Crystal record: SrAl2Te4 (Cccm)

This crystal was modelled from SrAl2Se4 (Cccm) by replacing Se by Te.

How was it computed?
Structure relaxed by r2SCAN in our DFT code. Also run on that structure: the hybrid HSE06 (VASP).

Computing times, on virtual CPUs of a shared AMD EPYC server
Method | k-points | One run
r2SCAN (our DFT code) | 5×5×2 | 98 s on 1 CPU
r2SCAN+D3(BJ)-ATM (our DFT code) | 5×5×2 | 35 s on 2 CPUs
LMBJ (VASP) | 5×5×2 | not given
HSE06 (VASP) | 3×3×1 | not given
HSE12 (VASP) | 3×3×1 | not given
One run is the wall time to compute the 14-atom cell from scratch, at fixed geometry with those k-points, plus any analysis of its bands, orbitals and charges, which differs between methods.

Spin-orbit coupling is left out of the properties listed below, though the crystal holds Te. For the thermal conductivity, force constants were fitted to randomly displaced supercells, with k-meshes of their own, for the phonons' Boltzmann equation with three-phonon, four-phonon and isotope scattering. The crystal is perfect, ordered and at its 0 K volume, and conduction and scattering by electrons are left out. With r2SCAN or PBEsol, half of about 90 measured crystals came within a fifth and nine in ten within a factor of 2, not counting the softest and most anharmonic, for which no value is given. Heat that tunnels between modes is added, by Wigner's formula. A learned potential lacks long-range dipole forces, and is typically 10 to 25% from DFT.

Where are the atoms?
{"space_group": "Cccm (No. 66)", "abc_angstrom": [6.755, 11.857, 11.891], "angles": [90, 90, 90], "sites": [["Al", "8l", 0.0012, 0.7424, 0], ["Te", "8k", 0.25, 0.25, 0.3296], ["Te", "8l", 0.2373, 0.08, 0], ["Sr", "4a", 0, 0, 0.25]]}

What does the calculation predict?
Method | Band gap (eV) | Formation energy (eV/atom) | Volume per atom (Å³) | Mean lattice thermal conductivity at 300 K (W/(m K))
r2SCAN | 1.95 | −1.021 | 34.02 | 1.56
HSE06 | 2.25 | n/a | n/a | n/a

In r2SCAN the gap is indirect; the valence edge is mainly Te p; the conduction edge is mainly Al s and Te p. The machine-learned potential PET-OMat-S disagrees on the mean lattice thermal conductivity at 300 K, giving 1.12 W/(m K).

What has been measured?
A sample of this composition has been made, with a cell that fits I4/mcm (Franke et al., 1972).

What is known of its stability?
At 0 K, r2SCAN finds no imaginary vibration at the zone centre.